Triclinic CuAgN2C2O2 from first principles

CuAgN2C2O2 was derived from AgNCO (Cmcm) by replacing 50% of the Ag by Cu in an ordered pattern, then rearranging the C and O atoms into a pattern of space group P-1.

The geometry is from r2SCAN+D3(BJ) (VASP, 520 eV cutoff) under symmetry constraints. Single-point runs followed with the hybrid HSE06+D3(BJ) (VASP). Values from rev-vdW-DF2 (VASP) follow a separate relaxation.

Computing times, on virtual CPUs of a shared Intel Xeon server
Method | k-points | One run
r2SCAN+D3(BJ) (VASP) | 6×5×5 | not given
r2SCAN+D3(BJ) (GPAW) | 6×5×5 | 23 min on 8 CPUs
rev-vdW-DF2 (VASP) | 6×5×5 | not given
mBEEF (VASP) | 6×5×5 | not given
HSE06+D3(BJ) (VASP) | 4×3×3 | not given
HSE06+BSE (VASP) | 6×5×5 | not given
One run is the wall time to compute the 16-atom cell from scratch, at fixed geometry with those k-points, plus any analysis of its bands, orbitals and charges, which differs between methods. The time of a method with +BSE in its name includes its semilocal bands and screening, but not the run whose gap it borrows.

An atom moved by 1.5 Å as the cell relaxed, so its bonds may not be those that it was built with. The cell's proportions changed by 99% as it relaxed. The formation energy's elemental references include diamond-cubic C.

Method | Band gap (eV) | Formation energy (eV/atom) | Volume per atom (Å³) | Harmonic-mean electron mass (m_e)
r2SCAN+D3(BJ) | 2.14 | 0.313 | 13.60 | 1.522
HSE06+D3(BJ) | 3.14 | n/a | n/a | n/a
rev-vdW-DF2 | 1.94 | 0.285 | 14.18 | 1.501

In r2SCAN+D3(BJ) the gap is indirect; the valence edge is mainly Cu d and O p. Excitons were added by the Bethe-Salpeter equation (HSE06+BSE, in VASP), on r2SCAN bands moved rigidly to the gap of HSE06+D3(BJ). A supercell's folded zone can make an indirect gap and its exciton count as direct. In tests, such excitons' binding energies lay 10 to 90% above those of published calculations. The ions are held still. In a polar crystal their screening weakens the real binding, at times severalfold if it is well under 1 eV. The equation's k-mesh and limited bands can put its refractive index 5% off, or 10% near the absorption edge. HSE06's gap is often 1 to 3 eV too narrow in a wide-gap crystal, and about 1 eV in a thin film, which puts the excitons too low by as much, and an index up to 15% too high. In HSE06+BSE, the lowest direct exciton's binding energy is 0.76 eV, the lowest bright exciton's energy is 2.74 eV and the mean refractive index at 589 nm is 2.33. The binding energy counts from the smallest direct gap, and that exciton is dark or weak.

In r2SCAN+D3(BJ) it is unstable against its elements.

data_CuAgN2C2O2
_symmetry_space_group_name_H-M 'P-1'
_symmetry_Int_Tables_number 2
_cell_length_a 5.571
_cell_length_b 6.128
_cell_length_c 6.503
_cell_angle_alpha 97.19
_cell_angle_beta 90.06
_cell_angle_gamma 98.82
loop_
_atom_site_label
_atom_site_fract_x
_atom_site_fract_y
_atom_site_fract_z
C1 0.1658 0.2142 0.8532
O1 0.2691 0.1819 0.3336
N1 0.3707 0.2159 0.901
N2 0.4766 0.2205 0.4159
O2 0.4175 0.7865 0.0451
C2 0.6715 0.2532 0.4944
Cu1 0.1309 0.8385 0.2977
Ag1 0 0.5 0
Ag2 0 0.5 0.5